Tetragonal Hf2NbIn from first principles

Hf2NbIn was modelled from Zr2NbIn (P4/mmm) by replacing Zr by Hf.

How was it computed?
We optimised the atoms and lattice with plane-wave PBEsol in our DFT code, keeping the symmetry. For comparison we relaxed it with the machine-learned potential MACE-MPA-0.

Computing times, on virtual CPUs of a shared Intel Xeon server
Method | k-points | One run
PBEsol (our DFT code) | 10×10×6 | 64 s on 1 CPU
r2SCAN (our DFT code) | 10×10×6 | 74 s on 1 CPU
OFR2 (VASP) | 10×10×6 | not given
HSE06 (our DFT code) | 8×8×5 | 65 s on 4 CPUs
HSE12 (our DFT code) | 8×8×5 | 60 s on 4 CPUs
MACE-MPA-0 | n/a | under 1 s on 1 CPU
PBEsol+DMFT (w2dynamics) | 14×14×8 | not given
One run is the wall time to compute the 4-atom cell from scratch, at fixed geometry with those k-points, plus any analysis of its bands, orbitals and charges, which differs between methods. DMFT's k-points and times are for primitive cells, which can have fewer atoms, and one run covers its bands and all the iterations of its loop.

The plasma energy is the unscreened one, from the bands' slopes on the Fermi surface, which was sampled on a fine grid of its own, and not on the k-mesh. It is not the plasmon's energy, which is shifted by transitions between bands. Among metals that have been measured, Drude fits to optical data mostly come within 10% of such values for simple and noble metals. They are up to about 40% lower for transition metals and their compounds, and lower still for strongly correlated ones. The mean over directions is a root mean square, and can be far from the value in any one direction: here the values in the basal plane and along c differ by a factor of up to 1.7. Spin-orbit coupling can matter with Hf: in tests on metals with 5d elements, it lowered the plasma energy by 5% typically and 17% at most. The resistivity is only the part that phonons cause in a perfect, ordered crystal, by the Boltzmann equation with harmonic phonons and no thermal expansion. In tests, half of 74 compounds measured 1.1 to 2 times r2SCAN's value, or 1.2 to 2.1 times PBEsol's, in part from their defects. A quarter measured more, carbides often several times as much, and a few about a third less than was computed. Spin-orbit coupling is left out, and can matter with Hf: in tests with Ta, W, Re, Ir and Pt, leaving it out put the resistivity 4 to 36% low. With a mean free path under about 3 nm a real metal's resistivity begins to saturate. That is left out, and may be why PBEsol puts titanium's and vanadium's about 25% high. The mean over directions is the inverse of the mean conductivity, and is near a polycrystal's value.

Where are the atoms?
The crystal is tetragonal (P4/mmm). Its primitive cell in POSCAR format:
Hf2NbIn
1.0
3.4822 0 0
0 3.4822 0
0 0 6.6769
Hf Nb In
2 1 1
Direct
0 0 0.2316
0 0 0.7684
0.5 0.5 0
0.5 0.5 0.5

What does the calculation predict?
Property | Method and value
Formation energy (eV/atom) | PBEsol gives −0.159, MACE-MPA-0 gives −0.149
Volume per atom (Å³) | PBEsol gives 20.24, MACE-MPA-0 gives 21.08
Resistivity from phonons at 300 K (mean over directions), in μΩ cm | PBEsol gives 38.1
Drude plasma energy (mean over directions), in eV | PBEsol gives 4.57

It has no band gap in PBEsol, and the states at the Fermi level are mainly Hf d and Nb d. It has none in HSE06 or HSE12 either. Dynamical mean-field theory (PBEsol+DMFT in w2dynamics; U = 3 eV and J = 0.48 eV on Nb d) describes the paramagnet at 600 K. Such results depend on U and J. The paramagnet is a Fermi liquid. It has a mass enhancement of 1.1 and no large unscreened d moment.

What is known of its stability?
At 0 K, PBEsol finds no imaginary vibration in a supercell of 128 atoms, though r2SCAN in our DFT code finds an imaginary vibration in a supercell of 400 atoms, which may only come from too few k-points.